Relaxed structures: MnFe6Ge6

In MnFe6Ge6, every Mn atom was replaced by Ti or Ni. Each began in the structure of MnFe6Ge6, and the atoms and the lattice relaxed within its symmetry.

MnFe6Ge6 (Immm), spin-polarized, relaxed in PBEsol (GPAW):
{"group": "Immm", "cell": {"a": 4.951, "b": 7.906, "c": 8.575}, "sites": [["Fe", "4h", 0, 0.2459, 0.5], ["Fe", "8k", 0.25, 0.25, 0.25], ["Ge", "4g", 0, 0.3364, 0], ["Ge", "4i", 0, 0, 0.3278], ["Ge", "4j", 0, 0.5, 0.3391], ["Mn", "2a", 0, 0, 0]]}

TiFe6Ge6 (Immm), spin-polarized, relaxed in PBEsol (GPAW):
{"group": "Immm", "cell": {"a": 4.951, "b": 7.901, "c": 8.548}, "sites": [["Fe", "4h", 0, 0.2458, 0.5], ["Fe", "8k", 0.25, 0.25, 0.25], ["Ge", "4g", 0, 0.339, 0], ["Ge", "4i", 0, 0, 0.3291], ["Ge", "4j", 0, 0.5, 0.339], ["Ti", "2a", 0, 0, 0]]}

NiFe6Ge6 (Immm), spin-polarized, unstable to distortion according to a learned potential, relaxed in PBEsol (GPAW):
{"group": "Immm", "cell": {"a": 4.958, "b": 7.84, "c": 8.565}, "sites": [["Fe", "4h", 0, 0.2453, 0.5], ["Fe", "8k", 0.25, 0.25, 0.25], ["Ge", "4g", 0, 0.3314, 0], ["Ge", "4i", 0, 0, 0.3236], ["Ge", "4j", 0, 0.5, 0.3407], ["Ni", "2a", 0, 0, 0]]}

TiFe6Ge6 (Immm), held on the lattice of MnFe6Ge6, spin-polarized, relaxed in r2SCAN (VASP):
{"group": "Immm", "cell": {"a": 5.017, "b": 8.098, "c": 8.7}, "sites": [["Fe", "4h", 0, 0.2444, 0.5], ["Fe", "8k", 0.25, 0.25, 0.25], ["Ge", "4g", 0, 0.3416, 0], ["Ge", "4i", 0, 0, 0.3231], ["Ge", "4j", 0, 0.5, 0.3433], ["Ti", "2a", 0, 0, 0]]}

TiFe6Ge6 (Immm), held on the lattice of MnFe6Ge6, spin-polarized, relaxed in PBEsol (GPAW):
{"group": "Immm", "cell": {"a": 4.951, "b": 7.906, "c": 8.575}, "sites": [["Fe", "4h", 0, 0.2457, 0.5], ["Fe", "8k", 0.25, 0.25, 0.25], ["Ge", "4g", 0, 0.339, 0], ["Ge", "4i", 0, 0, 0.3291], ["Ge", "4j", 0, 0.5, 0.3392], ["Ti", "2a", 0, 0, 0]]}
